Relaxed structures: AlBO3

In AlBO3, one Al atom in 8 was replaced by Sn, Hg or Pb. All runs used one cell of 40 atoms, in which the atoms and the lattice relaxed.

Sn substituting for Al in AlBO3 (R-3c), 1 in 8, spin-polarized, relaxed in PBE (VASP):
{"group": "R-3", "cell": {"a": 9.132, "c": 14.302}, "sites": [["Al", "3a", 0, 0, 0], ["Al", "9d", 0, 0.5, 0.5], ["Al", "9e", 0, 0.5, 0], ["B", "6c", 0, 0, 0.2469], ["B", "18f", 0.0092, 0.507, 0.7453], ["O", "18f", 0.0002, 0.1528, 0.2474], ["O", "18f", 0.0026, 0.65, 0.2457], ["O", "18f", 0.0074, 0.8345, 0.0817], ["O", "18f", 0.0154, 0.1954, 0.5976], ["Sn", "3b", 0, 0, 0.5]]}

Hg substituting for Al in AlBO3 (R-3c), 1 in 8, spin-polarized, relaxed in PBE (VASP):
{"group": "R-3", "cell": {"a": 9.142, "c": 14.293}, "sites": [["Al", "3a", 0, 0, 0], ["Al", "9d", 0, 0.5, 0.5], ["Al", "9e", 0, 0.5, 0], ["B", "6c", 0, 0, 0.2471], ["B", "18f", 0.0093, 0.506, 0.7461], ["Hg", "3b", 0, 0, 0.5], ["O", "18f", 0.0002, 0.1527, 0.2474], ["O", "18f", 0.0021, 0.6505, 0.2455], ["O", "18f", 0.008, 0.8355, 0.082], ["O", "18f", 0.0161, 0.1984, 0.5982]]}

Pb substituting for Al in AlBO3 (R-3c), 1 in 8, spin-polarized, relaxed in PBE (VASP):
{"group": "R-3", "cell": {"a": 9.163, "c": 14.403}, "sites": [["Al", "3a", 0, 0, 0], ["Al", "9d", 0, 0.5, 0.5], ["Al", "9e", 0, 0.5, 0], ["B", "6c", 0, 0, 0.246], ["B", "18f", 0.0114, 0.5084, 0.7447], ["O", "18f", 0.0004, 0.1526, 0.2466], ["O", "18f", 0.0033, 0.649, 0.2444], ["O", "18f", 0.0062, 0.835, 0.0814], ["O", "18f", 0.0167, 0.2, 0.6011], ["Pb", "3b", 0, 0, 0.5]]}

Pb substituting for Al in AlBO3 (R-3c), 1 in 8, spin-polarized, relaxed in PBEsol (Quantum ESPRESSO):
{"group": "R-3", "cell": {"a": 9.103, "c": 14.218}, "sites": [["Al", "3a", 0, 0, 0], ["Al", "9d", 0, 0.5, 0.5], ["Al", "9e", 0, 0.5, 0], ["B", "6c", 0, 0, 0.2462], ["B", "18f", 0.0114, 0.508, 0.7448], ["O", "18f", 0.0009, 0.1533, 0.2469], ["O", "18f", 0.0032, 0.6499, 0.2445], ["O", "18f", 0.0059, 0.8349, 0.0815], ["O", "18f", 0.017, 0.1992, 0.6006], ["Pb", "3b", 0, 0, 0.5]]}
